Trigonal RuV3O6 from first principles

RuV3O6 was built from TiV3O6 (R3; itself made from V2O3 by substitution) by replacing Ti by Ru.

Method
The geometry is from PBE (Quantum ESPRESSO, 45 Ry cutoff) under symmetry constraints. Single-point runs followed with PBEsol+U (VASP; U = 3 eV on Ti d, U = 3.1 eV on V d, U = 3 eV on Cr d).

Computing times, on virtual CPUs of a shared server
Method | k-points | One run
PBE (Quantum ESPRESSO) | 6×6×6 | 2.4 min on 8 CPUs
PBEsol+U (VASP) | 6×6×6 | not given
One run is the wall time to compute the 10-atom cell from scratch, at fixed geometry with those k-points, plus any analysis of its bands, orbitals and charges, which differs between methods.

A machine-learned potential finds that this structure, once disturbed, distorts and gains at least 7 meV per atom. The density of states is a broadened average over interpolated bands, and can be 20% or more from the value at the Fermi level itself.

Structure
The crystal is trigonal (R3m). Its primitive cell in extended XYZ format, in Å:
10
Lattice="3.0382 1.7541 6.3994 -3.0382 1.7541 6.3994 0 -3.5082 6.3994" pbc="T T T"
O 1.546 0.893 8.034
O 1.596 -0.922 11.171
O 0 1.843 11.171
O -1.596 -0.922 11.171
O -1.546 0.893 8.034
O 0 -1.786 8.034
Ru 0 0 10.555
V 0 0 17.949
V 0 0 8.483
V 0 0 1.388

Properties
Method | Formation energy (eV/atom) | Volume per atom (Å³) | Density of states at E_F (states/eV per atom)
PBE | −1.673 | 20.46 | 0.61
PBEsol+U | n/a | n/a | 0.52

It has no band gap in PBE, and the states at the Fermi level are mainly V d and Ru d. In VASP, PBE gives a density of states at E_F of 0.67 states/eV per atom. The machine-learned potential CHGNet 0.3.0 has no result, as it relaxes the crystal to another structure.